Crystal record: ScGa2AlN4 (P2/m)

ScGa2AlN4 was modelled from ScIn2AlN4 (P2/m; itself made from ScN by substitution) by replacing In by Ga.

Method
The geometry is from PBEsol (VASP, 520 eV cutoff) under symmetry constraints. Single-point runs followed with the hybrid HSE06 (VASP) and mBJ (VASP). Values from the machine-learned potential MACE-MPA-0 follow a separate relaxation.

Computing times, on virtual CPUs of a shared server
Method | k-points | One run
PBEsol (VASP) | 5×8×5 | 1.8 min on 1 CPU
mBJ (VASP) | 5×8×5 | 2.2 min on 2 CPUs
HSE06 (VASP) | 3×5×3 | 4.2 min on 8 CPUs
MACE-MPA-0 | n/a | under 1 s on 1 CPU
One run is the wall time to compute the 8-atom cell from scratch, at fixed geometry with those k-points, plus any analysis of its bands, orbitals and charges, which differs between methods.

Structure
The crystal is monoclinic (P2/m). Its primitive cell in fractional coordinates:
a, b, c = 5.163, 3.031, 5.213 Å; α, β, γ = 90°, 109.25°, 90°
N 0.7498 0 0.2366
N 0.2502 0 0.7634
N 0.2478 0.5 0.2382
N 0.7522 0.5 0.7618
Al 0.5 0.5 0
Sc 0.5 0 0.5
Ga 0 0 0
Ga 0 0.5 0.5

Sc has 6 N at 2.16 to 2.17 Å; Al has 6 N at 2.07 to 2.11 Å; Ga has 6 N at 2.06 to 2.16 Å.

Properties
Property | Method and value
Band gap (eV) | PBEsol gives 1.29, HSE06 gives 2.60, mBJ gives 2.77
Formation energy (eV/atom) | PBEsol gives −0.901, MACE-MPA-0 gives −0.769
Volume per atom (Å³) | PBEsol gives 9.63, MACE-MPA-0 gives 9.92
Mean static permittivity | PBEsol gives 46.1
Bulk modulus (GPa) | PBEsol gives 230, MACE-MPA-0 gives 213
Harmonic-mean electron mass (m_e) | PBEsol gives 0.289, mBJ gives 0.341
Mean electronic permittivity | PBEsol gives 7.91
Shear modulus (GPa) | PBEsol gives 135, MACE-MPA-0 gives 101

In PBEsol the gap is indirect; the valence edge is mainly N p; the conduction edge is mainly Ga s and Al s.

Stability
At 0 K, PBEsol finds no imaginary vibration at the zone centre.